Relaxed structures: NaBH4

One point defect at a time was put into NaBH4: H vacancy; Na vacancy; F interstitial. The perfect cell has 24 atoms. Its lattice was held, and the atoms relaxed.

A neutral H vacancy in NaBH4 (P42/nmc), 24-atom cell, spin-polarized, relaxed in PBEsol (Quantum ESPRESSO) (doubtful):
23
Lattice="-4.2724 4.2724 0 -4.2724 -4.2724 0 4.2724 0 5.8134" pbc="T T T"
B -2.133 -2.14 0.015
B -2.139 2.132 0.015
Na -4.272 4.24 0.01
H -6.397 -1.118 0.7
H -2.148 -1.118 0.7
H -6.365 1.137 0.742
H -2.179 1.137 0.742
H -4.272 -0.977 2.114
H 0 -1.089 2.25
H 0 0.936 2.175
Na -2.143 -2.113 2.908
B 0 -0.049 2.914
Na -2.129 2.16 2.908
B -4.272 -0.093 2.952
H -5.316 0.13 3.536
H -3.228 0.13 3.536
H -1.008 -0.019 3.62
H 1.008 -0.019 3.62
H -1.121 -2.178 5.138
H 1.121 -2.178 5.138
H -1.136 2.148 5.105
H 1.136 2.148 5.105
Na 0 0.047 5.808

A neutral Na vacancy in NaBH4 (P42/nmc), 24-atom cell, spin-polarized, relaxed in PBEsol (Quantum ESPRESSO):
23
Lattice="-4.2724 4.2724 0 -4.2724 -4.2724 0 4.2724 0 5.8134" pbc="T T T"
H -2.157 -0.91 0.129
Na -4.263 -4.038 0.153
B -6.422 -1.916 0.198
Na -4.308 0.232 0.154
H -2.152 -2.781 0.855
H -6.425 -0.906 0.918
H -2.153 1.341 0.899
H -0.312 -1.074 2.046
H -3.992 -1.081 2.056
H -4.067 0.969 2.447
H -0.23 0.97 2.466
B -3.993 -0.171 2.867
B -0.313 -0.175 2.869
Na -2.148 2.376 2.956
H -1.634 -0.302 3.244
H -2.675 -0.301 3.251
H -4.653 -0.392 3.863
H 0.332 -0.416 3.867
H 1.124 -2.345 4.959
H -1.143 1.94 4.97
H -1.147 -1.906 5.302
H 1.127 2.367 5.291
B -2.15 2.168 5.644
